Computed properties of Ba3ScCo2O9 (P-3m1)

This crystal was modelled from Ba3ScFe2O9 (P-3m1) by replacing Fe by Co.

The geometry is from r2SCAN (VASP, 520 eV cutoff) under symmetry constraints. Single-point runs followed with the hybrid HSE06 (VASP). Values from PBEsol (Quantum ESPRESSO) follow a separate relaxation.

Computing times, on virtual CPUs of a shared Intel Xeon server
Method | k-points | One run
r2SCAN (VASP) | 6×6×4 | not given
r2SCAN (GPAW) | 6×6×4 | 10 min on 8 CPUs
PBEsol (Quantum ESPRESSO) | 6×6×4 | not given
HSE06 (VASP) | 4×4×3 | not given
One run is the wall time to compute the 15-atom cell from scratch, at fixed geometry with those k-points, plus any analysis of its bands, orbitals and charges, which differs between methods.

A machine-learned potential finds that this structure, once disturbed, distorts and gains at least 44 meV per atom. r2SCAN tends to overstate a metal's moments. The density of states is a broadened average over interpolated bands, and can be 20% or more from the value at the Fermi level itself. Bulk Ba3ScCo2O9 was computed with parallel spins. At its relaxed geometry under PBEsol, one antiparallel start ends about 115 meV per magnetic atom higher, and no other order was tried. That test may not hold for r2SCAN, which finds much larger moments. A review of the runs doubts the spin moment per atom from HSE06 (VASP), as the run may have ended in a false, metastable or unconverged electronic or spin state.

{"space_group": "P-3m1 (No. 164)", "abc_angstrom": [5.635, 5.635, 6.914], "angles": [90, 90, 120], "sites": [["O", "3e", 0, 0.5, 0], ["O", "6i", 0.3482, 0.1741, 0.3219], ["Sc", "1b", 0, 0, 0.5], ["Co", "2d", 0.6667, 0.3333, 0.1666], ["Ba", "1a", 0, 0, 0], ["Ba", "2d", 0.3333, 0.6667, 0.3278]]}

Formation energy (eV/atom): r2SCAN gives −2.331
Spin moment per atom (μB): r2SCAN gives 0.46, HSE06 gives 0.20, PBEsol gives 0.21
Volume per atom (Å³): r2SCAN gives 12.68
Density of states within 0.4 eV of E_F (states/eV per atom): r2SCAN gives 0.51, PBEsol gives 0.58

It has no band gap in r2SCAN, and the states at the Fermi level are mainly Co d and O p. PBEsol+DMFT in the program w2dynamics has no result, as its self-consistent loop didn't settle.

At 0 K, the machine-learned potential CHGNet 0.3.0 finds it unstable against strain.